Relaxed structures: Rh2Co5

Films of Rh2Co5 with (11-20) faces were cut to different thicknesses. Each has the bulk's composition, and bare surfaces. Indices refer to the conventional cell of the ordered crystal (R-3m). On the cubic axes of the simpler crystal in which Co and Rh aren't told apart, (11-20) is of the type {110}. The in-plane lattice was held at the bulk's, and all atoms relaxed.

Rh2Co5 (R-3m), spin-polarized, relaxed in r2SCAN:
{"group": "R-3m", "cell": {"a": 2.585, "c": 43.355}, "sites": [["Co", "3a", 0, 0, 0], ["Co", "6c", 0, 0, 0.1441], ["Co", "6c", 0, 0, 0.2876], ["Rh", "6c", 0, 0, 0.4282]]}

The (11-20) surface of Rh2Co5 (R-3m), 3.8 Å film, spin-polarized, relaxed in PBEsol:
21
Lattice="14.3755 0 0 -0.4551 4.4069 0 0 0 15.5579" pbc="T T F"
Rh 10.253 0.32 6.519
Rh 3.668 4.087 6.519
Co 1.867 0.944 6.668
Co 7.984 1.555 6.664
Co -0.228 2.203 6.672
Co 5.936 2.852 6.664
Co 12.054 3.462 6.668
Co 0 0 7.779
Co 6.119 0.65 7.779
Co 12.257 1.249 7.779
Rh 3.898 1.884 7.779
Rh 10.022 2.523 7.779
Co 1.663 3.157 7.779
Co 7.801 3.757 7.779
Co 1.867 0.944 8.89
Co 7.984 1.555 8.894
Co -0.228 2.203 8.886
Co 5.936 2.852 8.894
Co 12.054 3.462 8.89
Rh 10.253 0.32 9.039
Rh 3.668 4.087 9.039

The (11-20) surface of Rh2Co5 (R-3m), 3.8 Å film, spin-polarized, relaxed in r2SCAN:
21
Lattice="14.5284 -0.0001 0 -0.46 4.454 0 0 0 15.5579" pbc="T T F"
Rh 10.368 0.262 6.467
Rh 3.7 4.192 6.467
Co 1.894 1 6.669
Co 8.078 1.519 6.677
Co -0.23 2.227 6.69
Co 5.99 2.935 6.677
Co 12.174 3.454 6.669
Co 0 0 7.779
Co 6.131 0.677 7.779
Co 12.351 1.179 7.779
Rh 3.92 1.978 7.779
Rh 10.148 2.476 7.779
Co 1.718 3.275 7.779
Co 7.937 3.777 7.779
Co 1.894 1 8.889
Co 8.078 1.519 8.881
Co -0.23 2.227 8.867
Co 5.99 2.935 8.881
Co 12.174 3.454 8.889
Rh 10.368 0.262 9.09
Rh 3.7 4.192 9.09

The (11-20) surface of Rh2Co5 (R-3m), 5.1 Å film, spin-polarized, relaxed in PBEsol:
28
Lattice="14.3755 0 0 -0.4551 4.4069 0 0 0 16.8368" pbc="T T F"
Rh 10.247 0.298 6.457
Rh 3.674 4.109 6.457
Co 1.877 0.974 6.732
Co 8.002 1.58 6.729
Co 5.918 2.827 6.729
Co 12.044 3.433 6.732
Co -0.228 2.203 6.768
Co 6.132 0.617 7.736
Co 12.251 1.213 7.722
Rh 3.895 1.903 7.744
Rh 10.025 2.504 7.744
Co 1.669 3.194 7.722
Co 7.789 3.79 7.736
Co 0 0 7.762
Rh 10.253 0.301 9.093
Co 1.897 0.991 9.114
Co 8.016 1.587 9.1
Co -0.228 2.203 9.075
Co 5.904 2.82 9.1
Co 12.024 3.416 9.114
Rh 3.668 4.106 9.093
Co 0 0 10.068
Co 6.146 0.623 10.108
Co 12.271 1.229 10.105
Co 1.649 3.178 10.105
Co 7.775 3.784 10.108
Rh 3.901 1.905 10.38
Rh 10.019 2.502 10.38

The (11-20) surface of Rh2Co5 (R-3m), 5.1 Å film, spin-polarized, relaxed in r2SCAN:
28
Lattice="14.5284 -0.0001 0 -0.46 4.454 0 0 0 16.8368" pbc="T T F"
Rh 10.366 0.293 6.446
Rh 3.703 4.161 6.446
Co 1.902 0.984 6.747
Co 12.166 3.47 6.747
Co 8.095 1.558 6.756
Co -0.23 2.227 6.789
Co 5.973 2.896 6.756
Co 6.173 0.647 7.721
Co 12.385 1.213 7.717
Rh 3.933 1.934 7.731
Rh 10.135 2.52 7.731
Co 1.684 3.241 7.717
Co 7.896 3.807 7.721
Co 0 0 7.755
Rh 10.365 0.293 9.106
Co 1.914 1.014 9.12
Co 8.126 1.58 9.116
Co -0.23 2.227 9.082
Co 5.943 2.874 9.116
Co 12.155 3.44 9.12
Rh 3.703 4.161 9.106
Co 0 0 10.048
Co 6.203 0.669 10.081
Co 12.396 1.243 10.09
Co 1.672 3.211 10.09
Co 7.865 3.785 10.081
Rh 3.933 1.934 10.391
Rh 10.136 2.52 10.391

The (11-20) surface of Rh2Co5 (R-3m), 6.4 Å film, spin-polarized, relaxed in PBEsol:
35
Lattice="14.3755 0 0 -0.4551 4.4069 0 0 0 18.1157" pbc="T T F"
Rh 10.257 0.31 6.494
Rh 3.663 4.097 6.494
Co 1.86 0.939 6.717
Co 7.985 1.562 6.71
Co -0.228 2.203 6.749
Co 5.935 2.845 6.71
Co 12.061 3.468 6.717
Rh 3.897 1.894 7.703
Rh 10.023 2.512 7.703
Co 0 0 7.814
Co 6.134 0.64 7.781
Co 12.268 1.256 7.779
Co 1.652 3.151 7.779
Co 7.787 3.767 7.781
Rh 10.254 0.309 9.058
Co 1.874 0.953 9.058
Co 7.986 1.561 9.058
Co -0.228 2.203 9.058
Co 5.934 2.846 9.058
Co 12.046 3.454 9.058
Rh 3.666 4.098 9.058
Co 0 0 10.302
Co 6.134 0.64 10.335
Co 12.268 1.256 10.336
Co 1.652 3.151 10.336
Co 7.787 3.767 10.335
Rh 3.897 1.894 10.412
Rh 10.023 2.512 10.412
Co 1.86 0.939 11.399
Co 7.985 1.562 11.406
Co -0.228 2.203 11.367
Co 5.935 2.845 11.406
Co 12.061 3.468 11.399
Rh 10.257 0.31 11.622
Rh 3.663 4.097 11.622

The (11-20) surface of Rh2Co5 (R-3m), 6.4 Å film, spin-polarized, relaxed in r2SCAN:
35
Lattice="14.5284 -0.0001 0 -0.46 4.454 0 0 0 18.1157" pbc="T T F"
Rh 10.358 0.312 6.472
Rh 3.711 4.142 6.472
Co 1.876 0.948 6.711
Co 8.073 1.557 6.723
Co 5.995 2.897 6.723
Co 12.193 3.506 6.711
Co -0.23 2.227 6.775
Rh 3.934 1.914 7.676
Rh 10.134 2.54 7.676
Co 0 0 7.809
Co 6.178 0.648 7.782
Co 12.37 1.266 7.78
Co 1.699 3.187 7.78
Co 7.89 3.806 7.782
Rh 10.36 0.31 9.058
Co 1.903 0.966 9.058
Co 8.09 1.587 9.058
Co -0.23 2.227 9.058
Co 5.979 2.867 9.058
Co 12.166 3.488 9.058
Rh 3.708 4.143 9.058
Co 0 0 10.307
Co 6.178 0.648 10.333
Co 12.37 1.266 10.336
Co 1.699 3.187 10.336
Co 7.89 3.806 10.333
Rh 3.934 1.914 10.44
Rh 10.134 2.54 10.44
Co -0.23 2.227 11.341
Co 1.876 0.948 11.404
Co 8.073 1.557 11.393
Co 5.995 2.897 11.393
Co 12.193 3.506 11.404
Rh 10.358 0.312 11.644
Rh 3.711 4.142 11.644
